Relaxed structures from a DFT study of interstitial Na in InSb (F-43m)

They can include metastable forms and reference structures, such as a clean host or a free molecule. Learned potentials proposed many of the starting structures, and made any amorphous part.

A periodic cell (In27NaSb27, charge +1), relaxed in r2SCAN+rVV10:
55
Lattice="9.7811 0 -9.7811 0 9.7811 -9.7811 9.7811 9.7811 0" pbc="T T T"
Sb 11.394 11.42 -17.92
Sb 14.644 14.69 -17.915
Sb 17.924 17.937 -17.916
In 9.771 6.527 -16.294
In 6.52 9.782 -16.291
In 13.02 9.795 -16.29
In 9.782 13.05 -16.287
Sb 11.406 8.15 -14.666
Sb 8.132 11.433 -14.669
Sb 14.65 11.435 -14.656
Sb 11.399 14.7 -14.659
Na 14.658 14.686 -14.666
Sb 17.914 14.681 -14.659
Sb 14.667 17.94 -14.656
In 9.775 9.798 -13.079
In 13.034 6.528 -13.031
In 16.284 9.801 -13.018
In 19.546 13.036 -13.03
In 13.022 19.556 -13.02
In 6.631 6.641 -12.919
In 12.932 12.973 -12.927
Sb 11.409 4.885 -11.415
Sb 14.661 8.154 -11.404
Sb 4.867 11.433 -11.417
Sb 17.925 11.415 -11.397
Sb 8.125 14.696 -11.405
Sb 14.674 14.688 -11.396
Sb 11.397 17.943 -11.386
Sb 8.218 8.243 -11.313
Sb 11.338 11.374 -11.34
In 9.765 0.007 -9.759
In 6.52 3.259 -9.772
In 13.023 3.259 -9.766
In 3.248 6.533 -9.768
In 9.768 6.457 -9.77
In 16.29 6.538 -9.759
In 6.446 9.801 -9.762
In 13.076 9.802 -9.768
In 9.769 13.112 -9.762
Sb 11.312 8.238 -8.218
Sb 8.19 11.372 -8.2
Sb 8.127 4.888 -8.123
Sb 4.867 8.154 -8.125
Sb 14.674 11.429 -8.125
Sb 11.419 14.685 -8.123
In 12.921 6.655 -6.614
In 6.595 12.966 -6.604
In 3.263 3.269 -6.498
In 6.51 6.534 -6.505
In 9.756 9.801 -6.455
Sb 4.884 4.907 -4.877
Sb 8.122 8.16 -4.864
Sb 11.414 11.425 -4.872
In 6.513 3.275 -3.251
In 9.768 6.548 -3.235

A periodic cell (In27NaSb27, charge +1), relaxed in r2SCAN+rVV10:
55
Lattice="9.7811 0 -9.7811 0 9.7811 -9.7811 9.7811 9.7811 0" pbc="T T T"
Sb 11.398 11.395 -17.958
Sb 14.603 14.7 -17.895
Sb 17.927 17.925 -17.922
In 16.296 13.017 -16.268
Sb 11.401 8.144 -14.694
Sb 8.147 11.394 -14.708
Sb 14.654 11.372 -14.688
Sb 11.392 14.617 -14.688
Sb 17.926 14.664 -14.679
Sb 14.674 17.899 -14.684
In 9.758 9.757 -13.072
In 13.037 13.002 -13.055
In 16.284 16.264 -13.04
Sb 4.825 11.341 -11.522
Sb 8.189 14.712 -11.478
Sb 11.385 4.878 -11.448
Sb 8.136 8.128 -11.442
Sb 14.646 8.126 -11.441
Sb 11.396 11.374 -11.444
Sb 17.911 11.377 -11.431
Sb 14.655 14.631 -11.43
Sb 11.394 17.908 -11.391
In 9.74 6.476 -9.812
In 16.29 6.557 -9.783
In 6.496 9.728 -9.811
In 13.027 9.753 -9.81
In 19.535 9.769 -9.785
Na 6.512 13.017 -9.793
In 9.813 13.013 -9.8
In 16.276 12.992 -9.806
In 13.035 16.251 -9.801
Sb 8.114 4.855 -8.189
Sb 4.857 8.128 -8.181
Sb 11.387 8.109 -8.206
Sb 14.646 11.375 -8.177
Sb 11.394 14.658 -8.158
Sb 8.199 11.32 -8.111
In 9.758 3.244 -6.567
In 6.489 6.485 -6.572
In 3.243 9.765 -6.551
In 13.03 13.012 -6.557
In 12.962 6.547 -6.483
In 9.828 9.68 -6.478
In 16.277 9.771 -6.533
In 9.775 16.287 -6.524
Sb 4.856 4.88 -4.931
Sb 8.102 8.108 -4.92
Sb 11.387 11.415 -4.912
In 6.52 3.258 -3.344
In 3.238 6.503 -3.289
In 9.827 6.556 -3.333
In 12.96 9.696 -3.335
In 6.507 9.751 -3.272
In 9.747 13.015 -3.266
In 3.215 3.241 -0.041

A periodic cell (In64NaSb64, charge +1), relaxed in r2SCAN+rVV10:
129
Lattice="-13.0415 0 13.0415 0 13.0415 13.0415 -13.0415 13.0415 0" pbc="T T T"
In -0.004 0.002 0.009
In -3.255 3.251 0.007
In -6.51 6.511 0.004
In -9.784 9.786 0.005
In -6.512 3.259 3.264
In -0.006 3.252 3.257
In -9.776 6.52 3.269
In -3.259 6.512 3.265
In -13.037 9.784 3.263
In -6.521 9.776 3.269
In -16.296 13.042 3.258
In -9.786 13.037 3.265
Sb -4.891 4.892 4.896
Sb -8.148 8.148 4.897
Sb -11.406 11.406 4.896
Sb -14.671 14.669 4.894
In -9.775 3.262 6.525
In -3.258 3.263 6.516
In -13.029 6.518 6.522
In -6.521 6.519 6.525
In 0.002 6.517 6.517
In -16.295 9.781 6.512
In -9.778 9.776 6.523
In -3.267 9.777 6.523
In -19.551 13.042 6.515
In -13.04 13.035 6.516
In -6.524 13.033 6.524
In -9.792 16.298 6.516
Sb -17.934 14.679 8.149
Sb -14.675 17.941 8.15
Sb -8.148 4.891 8.153
Sb -11.404 8.147 8.152
Sb -4.894 8.151 8.152
Sb -14.666 11.402 8.15
Sb -8.152 11.407 8.152
Sb -11.408 14.663 8.151
In -13.039 3.256 9.787
In -6.521 3.264 9.78
In -9.778 6.518 9.78
In -3.267 6.523 9.779
In -13.035 9.774 9.778
In -6.524 9.778 9.779
In -0.009 9.793 9.791
In -22.828 13.038 9.789
In -9.782 13.031 9.78
In -3.268 13.042 9.787
In -16.274 13.067 9.755
In -13.059 16.286 9.757
In -6.521 16.3 9.79
In -19.449 9.887 9.887
In -9.88 19.477 9.88
Sb -11.408 4.89 11.407
Sb -14.666 8.146 11.404
Sb -8.152 8.151 11.407
Sb -11.412 11.405 11.41
Sb -4.897 11.408 11.408
Sb -21.193 14.676 11.405
Sb -14.667 14.676 11.416
Sb -8.153 14.663 11.408
Sb -17.934 17.935 11.408
Sb -14.681 21.195 11.408
Sb -17.852 11.485 11.488
Sb -11.472 17.877 11.474
In -9.788 3.257 13.039
In -13.041 6.511 13.037
In -6.523 6.522 13.033
In -9.781 9.776 13.034
In -3.266 9.787 13.042
In -13.035 13.036 13.035
In -6.516 13.039 13.041
In -16.308 16.308 13.035
In -16.276 9.749 13.066
In -19.587 13.065 13.067
In -9.756 16.285 13.06
In -13.064 19.589 13.065
Sb -14.671 4.889 14.673
Sb -17.934 8.147 14.681
Sb -11.408 8.147 14.664
Sb -21.191 11.405 14.681
Sb -14.671 11.417 14.671
Sb -8.152 11.405 14.664
Sb -24.45 14.67 14.675
Sb -17.928 14.675 14.675
Sb -11.417 14.677 14.668
Sb -4.89 14.668 14.675
Sb -21.195 17.936 14.662
Sb -14.674 17.93 14.672
Sb -8.146 17.935 14.68
Sb -17.941 21.194 14.667
Sb -11.402 21.192 14.68
Sb -14.671 24.448 14.674
In -9.79 6.509 16.296
In -13.065 9.751 16.278
In -6.516 9.789 16.3
In -16.31 13.034 16.308
In -9.755 13.069 16.275
In -19.591 16.281 16.282
In -13.038 16.309 16.307
In -16.284 19.585 16.281
Sb -14.677 8.149 17.939
Sb -17.935 11.408 17.936
Sb -11.49 11.492 17.854
Sb -21.195 14.666 17.94
Sb -14.678 14.676 17.926
Sb -8.146 14.675 17.938
Sb -24.458 17.928 17.929
Sb -17.875 17.871 17.871
Sb -11.404 17.929 17.935
Sb -21.201 21.197 17.93
Sb -14.661 21.189 17.936
Sb -17.927 24.453 17.931
In -9.889 9.897 19.454
In -19.471 19.469 19.462
In -13.07 13.07 19.588
In -16.287 16.283 19.588
Sb -14.683 11.411 21.194
Sb -17.942 14.668 21.194
Sb -11.403 14.674 21.195
Sb -21.197 17.935 21.194
Sb -14.661 17.933 21.192
Sb -24.453 21.204 21.192
Na -21.193 21.195 21.183
Sb -17.932 21.191 21.193
Sb -21.188 24.45 21.194
In -16.299 19.548 22.826
Sb -14.671 14.668 24.453
Sb -17.928 17.925 24.457
Sb -21.184 21.196 24.454
Sb -24.455 24.454 24.459

A periodic cell (In27NaSb27, charge +1), relaxed in HSE06:
55
Lattice="9.7811 0 -9.7811 0 9.7811 -9.7811 9.7811 9.7811 0" pbc="T T T"
Sb 11.394 11.42 -17.92
Sb 14.644 14.69 -17.915
Sb 17.924 17.937 -17.916
In 9.771 6.527 -16.294
In 6.52 9.782 -16.291
In 13.02 9.795 -16.29
In 9.782 13.05 -16.287
Sb 11.406 8.15 -14.666
Sb 8.132 11.433 -14.669
Sb 14.65 11.435 -14.656
Sb 11.399 14.7 -14.659
Na 14.658 14.686 -14.666
Sb 17.914 14.681 -14.659
Sb 14.667 17.94 -14.656
In 9.775 9.798 -13.079
In 13.034 6.528 -13.031
In 16.284 9.801 -13.018
In 19.546 13.036 -13.03
In 13.022 19.556 -13.02
In 6.631 6.641 -12.919
In 12.932 12.973 -12.927
Sb 11.409 4.885 -11.415
Sb 14.661 8.154 -11.404
Sb 4.867 11.433 -11.417
Sb 17.925 11.415 -11.397
Sb 8.125 14.696 -11.405
Sb 14.674 14.688 -11.396
Sb 11.397 17.943 -11.386
Sb 8.218 8.243 -11.313
Sb 11.338 11.374 -11.34
In 9.765 0.007 -9.759
In 6.52 3.259 -9.772
In 13.023 3.259 -9.766
In 3.248 6.533 -9.768
In 9.768 6.457 -9.77
In 16.29 6.538 -9.759
In 6.446 9.801 -9.762
In 13.076 9.802 -9.768
In 9.769 13.112 -9.762
Sb 11.312 8.238 -8.218
Sb 8.19 11.372 -8.2
Sb 8.127 4.888 -8.123
Sb 4.867 8.154 -8.125
Sb 14.674 11.429 -8.125
Sb 11.419 14.685 -8.123
In 12.921 6.655 -6.614
In 6.595 12.966 -6.604
In 3.263 3.269 -6.498
In 6.51 6.534 -6.505
In 9.756 9.801 -6.455
Sb 4.884 4.907 -4.877
Sb 8.122 8.16 -4.864
Sb 11.414 11.425 -4.872
In 6.513 3.275 -3.251
In 9.768 6.548 -3.235

A periodic cell (In27NaSb27, net moment 1 μB), relaxed in HSE06:
55
Lattice="9.7811 0 -9.7811 0 9.7811 -9.7811 9.7811 9.7811 0" pbc="T T T"
Sb 11.399 11.422 -17.918
Sb 14.652 14.694 -17.907
Sb 17.926 17.941 -17.916
In 6.514 9.78 -16.294
In 13.021 9.796 -16.289
In 9.781 13.051 -16.289
In 19.548 16.307 -16.297
Sb 11.408 8.152 -14.664
Sb 8.134 11.434 -14.668
Sb 14.658 11.438 -14.653
Sb 11.407 14.702 -14.652
Na 14.659 14.692 -14.663
Sb 17.918 14.686 -14.656
Sb 14.665 17.939 -14.654
In 9.772 9.795 -13.08
In 13.033 6.526 -13.034
In 16.281 9.798 -13.022
In 19.54 13.038 -13.032
In 13.02 19.556 -13.024
In 6.624 6.643 -12.921
In 12.926 12.964 -12.936
Sb 11.413 4.887 -11.413
Sb 14.664 8.156 -11.401
Sb 4.869 11.436 -11.413
Sb 17.925 11.418 -11.394
Sb 8.127 14.697 -11.403
Sb 14.67 14.69 -11.404
Sb 11.398 17.946 -11.384
Sb 8.221 8.242 -11.309
Sb 11.34 11.372 -11.332
In 9.764 0.006 -9.764
In 13.025 3.263 -9.764
In 9.77 6.457 -9.77
In 16.286 6.534 -9.761
In 6.445 9.796 -9.764
In 13.076 9.799 -9.77
In 16.291 13.042 -9.777
In 9.763 13.105 -9.766
In 13.027 16.307 -9.774
Sb 11.317 8.243 -8.213
Sb 8.196 11.368 -8.196
Sb 8.13 4.889 -8.123
Sb 4.867 8.156 -8.123
Sb 14.675 11.431 -8.123
Sb 11.418 14.687 -8.123
In 12.914 6.648 -6.617
In 6.594 12.959 -6.608
In 3.257 3.268 -6.503
In 6.51 6.533 -6.509
In 9.757 9.801 -6.454
Sb 4.887 4.908 -4.877
Sb 8.127 8.162 -4.861
Sb 11.416 11.431 -4.866
In 6.51 3.272 -3.253
In 9.766 6.541 -3.238

A periodic cell (In27NaSb27, charge +1), relaxed in DD-RSH-CAM:
55
Lattice="9.7811 0 -9.7811 0 9.7811 -9.7811 9.7811 9.7811 0" pbc="T T T"
Sb 11.394 11.42 -17.92
Sb 14.644 14.69 -17.915
Sb 17.924 17.937 -17.916
In 9.771 6.527 -16.294
In 6.52 9.782 -16.291
In 13.02 9.795 -16.29
In 9.782 13.05 -16.287
Sb 11.406 8.15 -14.666
Sb 8.132 11.433 -14.669
Sb 14.65 11.435 -14.656
Sb 11.399 14.7 -14.659
Na 14.658 14.686 -14.666
Sb 17.914 14.681 -14.659
Sb 14.667 17.94 -14.656
In 9.775 9.798 -13.079
In 13.034 6.528 -13.031
In 16.284 9.801 -13.018
In 19.546 13.036 -13.03
In 13.022 19.556 -13.02
In 6.631 6.641 -12.919
In 12.932 12.973 -12.927
Sb 11.409 4.885 -11.415
Sb 14.661 8.154 -11.404
Sb 4.867 11.433 -11.417
Sb 17.925 11.415 -11.397
Sb 8.125 14.696 -11.405
Sb 14.674 14.688 -11.396
Sb 11.397 17.943 -11.386
Sb 8.218 8.243 -11.313
Sb 11.338 11.374 -11.34
In 9.765 0.007 -9.759
In 6.52 3.259 -9.772
In 13.023 3.259 -9.766
In 3.248 6.533 -9.768
In 9.768 6.457 -9.77
In 16.29 6.538 -9.759
In 6.446 9.801 -9.762
In 13.076 9.802 -9.768
In 9.769 13.112 -9.762
Sb 11.312 8.238 -8.218
Sb 8.19 11.372 -8.2
Sb 8.127 4.888 -8.123
Sb 4.867 8.154 -8.125
Sb 14.674 11.429 -8.125
Sb 11.419 14.685 -8.123
In 12.921 6.655 -6.614
In 6.595 12.966 -6.604
In 3.263 3.269 -6.498
In 6.51 6.534 -6.505
In 9.756 9.801 -6.455
Sb 4.884 4.907 -4.877
Sb 8.122 8.16 -4.864
Sb 11.414 11.425 -4.872
In 6.513 3.275 -3.251
In 9.768 6.548 -3.235

A periodic cell (In27NaSb27, net moment 1 μB), relaxed in DD-RSH-CAM:
55
Lattice="9.7811 0 -9.7811 0 9.7811 -9.7811 9.7811 9.7811 0" pbc="T T T"
Sb 11.399 11.422 -17.918
Sb 14.652 14.694 -17.907
Sb 17.926 17.941 -17.916
In 6.514 9.78 -16.294
In 13.021 9.796 -16.289
In 9.781 13.051 -16.289
In 19.548 16.307 -16.297
Sb 11.408 8.152 -14.664
Sb 8.134 11.434 -14.668
Sb 14.658 11.438 -14.653
Sb 11.407 14.702 -14.652
Na 14.659 14.692 -14.663
Sb 17.918 14.686 -14.656
Sb 14.665 17.939 -14.654
In 9.772 9.795 -13.08
In 13.033 6.526 -13.034
In 16.281 9.798 -13.022
In 19.54 13.038 -13.032
In 13.02 19.556 -13.024
In 6.624 6.643 -12.921
In 12.926 12.964 -12.936
Sb 11.413 4.887 -11.413
Sb 14.664 8.156 -11.401
Sb 4.869 11.436 -11.413
Sb 17.925 11.418 -11.394
Sb 8.127 14.697 -11.403
Sb 14.67 14.69 -11.404
Sb 11.398 17.946 -11.384
Sb 8.221 8.242 -11.309
Sb 11.34 11.372 -11.332
In 9.764 0.006 -9.764
In 13.025 3.263 -9.764
In 9.77 6.457 -9.77
In 16.286 6.534 -9.761
In 6.445 9.796 -9.764
In 13.076 9.799 -9.77
In 16.291 13.042 -9.777
In 9.763 13.105 -9.766
In 13.027 16.307 -9.774
Sb 11.317 8.243 -8.213
Sb 8.196 11.368 -8.196
Sb 8.13 4.889 -8.123
Sb 4.867 8.156 -8.123
Sb 14.675 11.431 -8.123
Sb 11.418 14.687 -8.123
In 12.914 6.648 -6.617
In 6.594 12.959 -6.608
In 3.257 3.268 -6.503
In 6.51 6.533 -6.509
In 9.757 9.801 -6.454
Sb 4.887 4.908 -4.877
Sb 8.127 8.162 -4.861
Sb 11.416 11.431 -4.866
In 6.51 3.272 -3.253
In 9.766 6.541 -3.238
